Crystal record: W3MoSe12 (P4mm)

This crystal was derived from W3MoO12 (P4mm; itself made from WO3 by substitution) by replacing O by Se.

How was it computed?
We optimised the atoms and lattice with plane-wave PBEsol in VASP, keeping the symmetry. For comparison we relaxed it with the machine-learned potential PET-MAD-S 1.6.

Computing times, on virtual CPUs of a shared server
Method | k-points | One run
PBEsol (VASP) | 3×3×6 | 6.5 min on 2 CPUs
PET-MAD-S 1.6 | n/a | under 1 s on 1 CPU
One run is the wall time to compute the 16-atom cell from scratch, at fixed geometry with those k-points, plus any analysis of its bands, orbitals and charges, which differs between methods.

The cell's proportions changed by 30% as it relaxed. A machine-learned potential finds that this structure, once disturbed, distorts and gains at least 227 meV per atom.

Where are the atoms?
The crystal is tetragonal, P4mm (No. 99), with a = 9.131 Å, c = 6.211 Å. Its sites are Se 1b (1/2, 1/2, 0.468), 2c (0, 1/2, 0.520), 4f (0.265, 1/2, 0.920), 4e (0, 0.265, 0.075), 1a (0, 0, 0.499); Mo 1b (1/2, 1/2, 0.110); W 2c (0, 1/2, 0.884), 1a (0, 0, 0.136). Mo has 5 Se at 2.23 to 2.45 Å; W has 5 Se at 2.25 to 2.45 Å.

What does the calculation predict?
Formation energy (eV/atom): PBEsol gives 0.220
Volume per atom (Å³): PBEsol gives 32.36, PET-MAD-S 1.6 gives 32.27

It has no band gap in PBEsol. mBJ in the program VASP has no result, as it failed a test of convergence.

What is known of its stability?
At 0 K, PET-MAD-S 1.6 finds it unstable, with imaginary vibration at the zone centre (down to 39i cm⁻¹). In PBEsol it is unstable against its elements.